Relaxed structures: AgGaSe2

In AgGaSe2, every Se atom was replaced by S or Te. Each began in the structure of AgGaSe2, and the atoms and the lattice relaxed within its symmetry.

AgGaSe2 (I-42d), relaxed in PBEsol+D3(BJ) (GPAW):
{"group": "I-42d", "cell": {"a": 5.871, "c": 11.0}, "sites": [["Ag", "4a", 0, 0, 0], ["Ga", "4b", 0, 0, 0.5], ["Se", "8d", 0.2274, 0.75, 0.625]]}

AgGaSe2 (I-42d), relaxed in PBEsol (CP2K):
{"group": "I-42d", "cell": {"a": 5.951, "c": 11.185}, "sites": [["Ag", "4a", 0, 0, 0], ["Ga", "4b", 0, 0, 0.5], ["Se", "8d", 0.2258, 0.75, 0.625]]}

AgGaS2 (I-42d), relaxed in PBEsol+D3(BJ) (GPAW):
{"group": "I-42d", "cell": {"a": 5.621, "c": 10.45}, "sites": [["Ag", "4a", 0, 0, 0], ["Ga", "4b", 0, 0, 0.5], ["S", "8d", 0.2223, 0.75, 0.625]]}

AgGaS2 (I-42d), relaxed in PBEsol (CP2K):
{"group": "I-42d", "cell": {"a": 5.671, "c": 10.53}, "sites": [["Ag", "4a", 0, 0, 0], ["Ga", "4b", 0, 0, 0.5], ["S", "8d", 0.2188, 0.75, 0.625]]}

AgGaTe2 (I-42d), relaxed in PBEsol+D3(BJ) (GPAW):
{"group": "I-42d", "cell": {"a": 6.191, "c": 11.979}, "sites": [["Ag", "4a", 0, 0, 0], ["Ga", "4b", 0, 0, 0.5], ["Te", "8d", 0.2379, 0.75, 0.625]]}

AgGaTe2 (I-42d), relaxed in PBEsol (CP2K):
{"group": "I-42d", "cell": {"a": 6.328, "c": 12.23}, "sites": [["Ag", "4a", 0, 0, 0], ["Ga", "4b", 0, 0, 0.5], ["Te", "8d", 0.236, 0.75, 0.625]]}

AgGaS2 (I-42d), held on the lattice of AgGaSe2, relaxed in PBEsol+D3(BJ) (GPAW):
{"group": "I-42d", "cell": {"a": 5.872, "c": 10.998}, "sites": [["Ag", "4a", 0, 0, 0], ["Ga", "4b", 0, 0, 0.5], ["S", "8d", 0.2154, 0.75, 0.625]]}

AgGaS2 (I-42d), held on the lattice of AgGaSe2, relaxed in PBEsol (CP2K):
{"group": "I-42d", "cell": {"a": 5.952, "c": 11.184}, "sites": [["Ag", "4a", 0, 0, 0], ["Ga", "4b", 0, 0, 0.5], ["S", "8d", 0.2116, 0.75, 0.625]]}
